Relaxed structures: BN

A uniaxial stress strained BN along [0001]. Positive strain is tensile. The atoms and the rest of the lattice relaxed, so that the only stress is the imposed one.

BN (P63mc), -3% uniaxial strain along [0001], relaxed in LDA:
{"group": "P6_3mc", "cell": {"a": 2.528, "c": 4.05}, "sites": [["B", "2b", "1/3", "2/3", 0.5003], ["N", "2b", "1/3", "2/3", 0.1247]]}

BN (P63mc), -1.5% uniaxial strain along [0001], relaxed in LDA:
{"group": "P6_3mc", "cell": {"a": 2.526, "c": 4.113}, "sites": [["B", "2b", "1/3", "2/3", 0.4999], ["N", "2b", "1/3", "2/3", 0.1251]]}

BN (P63mc), +1.5% uniaxial strain along [0001], relaxed in LDA:
{"group": "P6_3mc", "cell": {"a": 2.521, "c": 4.238}, "sites": [["B", "2b", "1/3", "2/3", 0.4997], ["N", "2b", "1/3", "2/3", 0.1253]]}

BN (P63mc), +3% uniaxial strain along [0001], relaxed in LDA:
{"group": "P6_3mc", "cell": {"a": 2.519, "c": 4.3}, "sites": [["B", "2b", "1/3", "2/3", 0.5], ["N", "2b", "1/3", "2/3", 0.125]]}

BN (P63mc), +3% uniaxial strain along [0001], other dimensions held, relaxed in LDA:
{"group": "P6_3mc", "cell": {"a": 2.523, "c": 4.3}, "sites": [["B", "2b", "1/3", "2/3", 0.5], ["N", "2b", "1/3", "2/3", 0.125]]}
